Ba2AgCu4Sb3 (P-4m2)

This crystal was derived from Ba2AgAu4Sb3 (P-4m2) by replacing Au by Cu.

We optimised the atoms and lattice with plane-wave r2SCAN in VASP, keeping the symmetry. We then ran the hybrid HSE06 (VASP) on the result. For comparison we relaxed it with PBEsol (VASP) and the machine-learned potential PET-OMat-S.

Computing times, on virtual CPUs of a shared AMD EPYC server
Method | k-points | One run
r2SCAN (VASP) | 8×8×4 | not given
r2SCAN (GPAW) | 8×8×4 | 8.9 min on 8 CPUs
PBEsol (VASP) | 8×8×4 | not given
HSE06 (VASP) | 8×8×4 | not given
PET-OMat-S | n/a | under 1 s on 1 CPU
One run is the wall time to compute the 10-atom cell from scratch, at fixed geometry with those k-points, plus any analysis of its bands, orbitals and charges, which differs between methods. HSE06 (VASP) takes its exact exchange from every second k-point along each axis.

In a related crystal, the density of states at E_F still moved on a denser k-mesh. HSE06 tends to make a metal's bands too wide and its moments too large, so a GGA is often nearer to measurement. The density of states is a broadened average over interpolated bands, and can be 20% or more from the value at the Fermi level itself.

Property | Method and value
Formation energy (eV/atom) | r2SCAN gives −0.492, PBEsol gives −0.438, PET-OMat-S gives −0.411
Volume per atom (Å³) | r2SCAN gives 22.90, PBEsol gives 22.03, PET-OMat-S gives 23.34
Density of states at E_F (states/eV per atom) | r2SCAN gives 0.27, HSE06 gives 0.20, PBEsol gives 0.29

It has no band gap in r2SCAN, and the states at the Fermi level are mainly Cu d and Sb p. It has none in HSE06 either.

At 0 K, PET-OMat-S finds a vibration that is very soft or unstable.

The crystal is tetragonal (P-4m2). Its primitive cell in extended XYZ format, in Å:
10
Lattice="3.278 0 3.278 3.278 0 -3.278 0 10.656 0" pbc="T T T"
Ag 0 0 0
Sb 3.278 0 0
Sb 1.639 6.706 -1.639
Sb 1.639 3.95 1.639
Ba 1.639 2.726 -1.639
Ba 1.639 7.93 1.639
Cu 3.278 5.328 0
Cu 0 5.328 0
Cu 1.639 9.354 -1.639
Cu 1.639 1.302 1.639